Relaxed structures: Be4ZrTi

Biaxial strain was applied to Be4ZrTi in the (001) plane. Positive strain is tensile. Indices refer to the conventional cell of the ordered crystal (Immm). On the hexagonal axes of the simpler crystal in which Ti and Zr aren't told apart, (001) is of the type {10-10}. The atoms and the rest of the lattice relaxed, so that the only stress is the imposed one.

Be4ZrTi (Immm), relaxed in PBEsol (our DFT code):
{"group": "Immm", "cell": {"a": 3.698, "b": 6.081, "c": 6.534}, "sites": [["Be", "8l", 0, 0.2741, 0.3346], ["Ti", "2a", 0, 0, 0], ["Zr", "2d", 0, 0.5, 0]]}

Be4ZrTi (Immm), relaxed in SOGGA (VASP):
{"group": "Immm", "cell": {"a": 3.701, "b": 6.069, "c": 6.533}, "sites": [["Be", "8l", 0, 0.2734, 0.3346], ["Ti", "2a", 0, 0, 0], ["Zr", "2d", 0, 0.5, 0]]}

Be4ZrTi (Immm), relaxed in HSE06 (our DFT code):
{"group": "Immm", "cell": {"a": 3.712, "b": 6.095, "c": 6.563}, "sites": [["Be", "8l", 0, 0.2756, 0.3346], ["Ti", "2a", 0, 0, 0], ["Zr", "2d", 0, 0.5, 0]]}

Be4ZrTi (Immm), relaxed in HISS (our DFT code):
{"group": "Immm", "cell": {"a": 3.713, "b": 6.079, "c": 6.563}, "sites": [["Be", "8l", 0, 0.2758, 0.3347], ["Ti", "2a", 0, 0, 0], ["Zr", "2d", 0, 0.5, 0]]}

Be4ZrTi (Immm), -1% biaxial strain in the (001) plane, relaxed in r2SCAN (our DFT code):
{"group": "Immm", "cell": {"a": 3.687, "b": 6.072, "c": 6.599}, "sites": [["Be", "8l", 0, 0.275, 0.3346], ["Ti", "2a", 0, 0, 0], ["Zr", "2d", 0, 0.5, 0]]}

Be4ZrTi (Immm), -1% biaxial strain in the (001) plane, relaxed in PBEsol (our DFT code):
{"group": "Immm", "cell": {"a": 3.661, "b": 6.02, "c": 6.565}, "sites": [["Be", "8l", 0, 0.2761, 0.3345], ["Ti", "2a", 0, 0, 0], ["Zr", "2d", 0, 0.5, 0]]}

Be4ZrTi (Immm), -1% biaxial strain in the (001) plane, relaxed in SOGGA (VASP):
{"group": "Immm", "cell": {"a": 3.664, "b": 6.008, "c": 6.563}, "sites": [["Be", "8l", 0, 0.2754, 0.3345], ["Ti", "2a", 0, 0, 0], ["Zr", "2d", 0, 0.5, 0]]}

Be4ZrTi (Immm), -1% biaxial strain in the (001) plane, relaxed in HSE06 (our DFT code):
{"group": "Immm", "cell": {"a": 3.675, "b": 6.035, "c": 6.589}, "sites": [["Be", "8l", 0, 0.2774, 0.3345], ["Ti", "2a", 0, 0, 0], ["Zr", "2d", 0, 0.5, 0]]}

Be4ZrTi (Immm), -1% biaxial strain in the (001) plane, relaxed in HISS (our DFT code):
{"group": "Immm", "cell": {"a": 3.677, "b": 6.019, "c": 6.589}, "sites": [["Be", "8l", 0, 0.2775, 0.3346], ["Ti", "2a", 0, 0, 0], ["Zr", "2d", 0, 0.5, 0]]}

Be4ZrTi (Immm), -0.5% biaxial strain in the (001) plane, relaxed in r2SCAN (our DFT code):
{"group": "Immm", "cell": {"a": 3.706, "b": 6.103, "c": 6.584}, "sites": [["Be", "8l", 0, 0.2739, 0.3346], ["Ti", "2a", 0, 0, 0], ["Zr", "2d", 0, 0.5, 0]]}

Be4ZrTi (Immm), -0.5% biaxial strain in the (001) plane, relaxed in PBEsol (our DFT code):
{"group": "Immm", "cell": {"a": 3.679, "b": 6.05, "c": 6.55}, "sites": [["Be", "8l", 0, 0.2751, 0.3346], ["Ti", "2a", 0, 0, 0], ["Zr", "2d", 0, 0.5, 0]]}

Be4ZrTi (Immm), -0.5% biaxial strain in the (001) plane, relaxed in SOGGA (VASP):
{"group": "Immm", "cell": {"a": 3.682, "b": 6.038, "c": 6.548}, "sites": [["Be", "8l", 0, 0.2744, 0.3346], ["Ti", "2a", 0, 0, 0], ["Zr", "2d", 0, 0.5, 0]]}

Be4ZrTi (Immm), -0.5% biaxial strain in the (001) plane, relaxed in HSE06 (our DFT code):
{"group": "Immm", "cell": {"a": 3.694, "b": 6.066, "c": 6.576}, "sites": [["Be", "8l", 0, 0.2765, 0.3346], ["Ti", "2a", 0, 0, 0], ["Zr", "2d", 0, 0.5, 0]]}

Be4ZrTi (Immm), -0.5% biaxial strain in the (001) plane, relaxed in HISS (our DFT code):
{"group": "Immm", "cell": {"a": 3.695, "b": 6.049, "c": 6.575}, "sites": [["Be", "8l", 0, 0.2767, 0.3346], ["Ti", "2a", 0, 0, 0], ["Zr", "2d", 0, 0.5, 0]]}

Be4ZrTi (Immm), +0.5% biaxial strain in the (001) plane, relaxed in r2SCAN (our DFT code):
{"group": "Immm", "cell": {"a": 3.743, "b": 6.164, "c": 6.553}, "sites": [["Be", "8l", 0, 0.2717, 0.3346], ["Ti", "2a", 0, 0, 0], ["Zr", "2d", 0, 0.5, 0]]}

Be4ZrTi (Immm), +0.5% biaxial strain in the (001) plane, relaxed in PBEsol (our DFT code):
{"group": "Immm", "cell": {"a": 3.716, "b": 6.111, "c": 6.519}, "sites": [["Be", "8l", 0, 0.273, 0.3346], ["Ti", "2a", 0, 0, 0], ["Zr", "2d", 0, 0.5, 0]]}

Be4ZrTi (Immm), +0.5% biaxial strain in the (001) plane, relaxed in SOGGA (VASP):
{"group": "Immm", "cell": {"a": 3.719, "b": 6.099, "c": 6.517}, "sites": [["Be", "8l", 0, 0.2723, 0.3345], ["Ti", "2a", 0, 0, 0], ["Zr", "2d", 0, 0.5, 0]]}

Be4ZrTi (Immm), +0.5% biaxial strain in the (001) plane, relaxed in HSE06 (our DFT code):
{"group": "Immm", "cell": {"a": 3.731, "b": 6.127, "c": 6.549}, "sites": [["Be", "8l", 0, 0.2746, 0.3346], ["Ti", "2a", 0, 0, 0], ["Zr", "2d", 0, 0.5, 0]]}

Be4ZrTi (Immm), +0.5% biaxial strain in the (001) plane, relaxed in HISS (our DFT code):
{"group": "Immm", "cell": {"a": 3.732, "b": 6.11, "c": 6.55}, "sites": [["Be", "8l", 0, 0.2748, 0.3347], ["Ti", "2a", 0, 0, 0], ["Zr", "2d", 0, 0.5, 0]]}

Be4ZrTi (Immm), +1% biaxial strain in the (001) plane, relaxed in r2SCAN (our DFT code):
{"group": "Immm", "cell": {"a": 3.762, "b": 6.195, "c": 6.538}, "sites": [["Be", "8l", 0, 0.2705, 0.3346], ["Ti", "2a", 0, 0, 0], ["Zr", "2d", 0, 0.5, 0]]}

Be4ZrTi (Immm), +1% biaxial strain in the (001) plane, relaxed in PBEsol (our DFT code):
{"group": "Immm", "cell": {"a": 3.735, "b": 6.141, "c": 6.503}, "sites": [["Be", "8l", 0, 0.2719, 0.3345], ["Ti", "2a", 0, 0, 0], ["Zr", "2d", 0, 0.5, 0]]}

Be4ZrTi (Immm), +1% biaxial strain in the (001) plane, relaxed in SOGGA (VASP):
{"group": "Immm", "cell": {"a": 3.738, "b": 6.129, "c": 6.501}, "sites": [["Be", "8l", 0, 0.2712, 0.3345], ["Ti", "2a", 0, 0, 0], ["Zr", "2d", 0, 0.5, 0]]}

Be4ZrTi (Immm), +1% biaxial strain in the (001) plane, relaxed in HSE06 (our DFT code):
{"group": "Immm", "cell": {"a": 3.749, "b": 6.157, "c": 6.536}, "sites": [["Be", "8l", 0, 0.2736, 0.3346], ["Ti", "2a", 0, 0, 0], ["Zr", "2d", 0, 0.5, 0]]}

Be4ZrTi (Immm), +1% biaxial strain in the (001) plane, relaxed in HISS (our DFT code):
{"group": "Immm", "cell": {"a": 3.751, "b": 6.14, "c": 6.539}, "sites": [["Be", "8l", 0, 0.2737, 0.3347], ["Ti", "2a", 0, 0, 0], ["Zr", "2d", 0, 0.5, 0]]}

Be4ZrTi (Immm), +1% biaxial strain in the (001) plane, other dimensions held, relaxed in r2SCAN (our DFT code):
{"group": "Immm", "cell": {"a": 3.762, "b": 6.195, "c": 6.571}, "sites": [["Be", "8l", 0, 0.2712, 0.3346], ["Ti", "2a", 0, 0, 0], ["Zr", "2d", 0, 0.5, 0]]}

Be4ZrTi (Immm), +1% biaxial strain in the (001) plane, other dimensions held, relaxed in PBEsol (our DFT code):
{"group": "Immm", "cell": {"a": 3.735, "b": 6.141, "c": 6.535}, "sites": [["Be", "8l", 0, 0.2725, 0.3346], ["Ti", "2a", 0, 0, 0], ["Zr", "2d", 0, 0.5, 0]]}

Be4ZrTi (Immm), +1% biaxial strain in the (001) plane, other dimensions held, relaxed in SOGGA (VASP):
{"group": "Immm", "cell": {"a": 3.738, "b": 6.129, "c": 6.532}, "sites": [["Be", "8l", 0, 0.2718, 0.3345], ["Ti", "2a", 0, 0, 0], ["Zr", "2d", 0, 0.5, 0]]}

Be4ZrTi (Immm), +1% biaxial strain in the (001) plane, other dimensions held, relaxed in HSE06 (our DFT code):
{"group": "Immm", "cell": {"a": 3.749, "b": 6.157, "c": 6.56}, "sites": [["Be", "8l", 0, 0.2741, 0.3346], ["Ti", "2a", 0, 0, 0], ["Zr", "2d", 0, 0.5, 0]]}

Be4ZrTi (Immm), +1% biaxial strain in the (001) plane, other dimensions held, relaxed in HISS (our DFT code):
{"group": "Immm", "cell": {"a": 3.751, "b": 6.14, "c": 6.56}, "sites": [["Be", "8l", 0, 0.2742, 0.3347], ["Ti", "2a", 0, 0, 0], ["Zr", "2d", 0, 0.5, 0]]}
